Trigonal Hf2S2TeSe from first principles

This crystal was built from HfSSe (P3m1; itself made from HfS2 by substitution) by making a 1 + 1 superlattice of Se and Te (0001) planes.

How was it computed?
The geometry is from PBE+D3(BJ) (VASP, 450 eV cutoff) under symmetry constraints. Values from LDA (GPAW) follow a separate relaxation.

Computing times, on virtual CPUs of a shared server
Method | k-points | One run
PBE+D3(BJ) (VASP) | 12×12×3 | not given
LDA (GPAW) | 12×12×3 | 1.8 min on 2 CPUs
r2SCAN (GPAW) | 12×12×3 | 3 min on 4 CPUs
HSE06 (VASP) | 7×7×2 | not given
One run is the wall time to compute the 6-atom cell from scratch, at fixed geometry with those k-points, plus any analysis of its bands, orbitals and charges, which differs between methods.

The density of states is a broadened average over interpolated bands, and can be 20% or more from the value at the Fermi level itself. The orbitals' densities at the program's own Fermi level add up to more than the PBE+D3(BJ) density of states. Two such values in three are over 10% too low, and some by half. The formation energy's elemental references include the S8 molecule.

Where are the atoms?
The crystal is trigonal (P3m1). Its primitive cell in JSON:
{"lattice_angstrom": [[3.6834, 0.0, 0.0], [-1.8417, 3.1899, 0.0], [0.0, 0.0, 12.2038]], "species": ["S", "S", "Te", "Se", "Hf", "Hf"], "fractional": [[0.0, 0.0, 0.3844], [0.0, 0.0, 0.8685], [0.3333, 0.6667, 0.1378], [0.3333, 0.6667, 0.6317], [0.6667, 0.3333, 0.4991], [0.6667, 0.3333, 0.9785]]}

What is known of its stability?
At 0 K, local-orbital rev-vdW-DF2 in the program CP2K finds a vibration that is very soft or unstable.

What does the calculation predict?
Formation energy (eV/atom): PBE+D3(BJ) gives −1.378
Volume per atom (Å³): PBE+D3(BJ) gives 23.90, LDA gives 22.98
Bulk modulus (GPa): PBE+D3(BJ) gives 35
Density of states within 0.4 eV of E_F (states/eV per atom): PBE+D3(BJ) gives 0.17, LDA gives 0.19
Shear modulus (GPa): PBE+D3(BJ) gives 25

It has no band gap in PBE+D3(BJ), and the states at the Fermi level are mainly Hf d.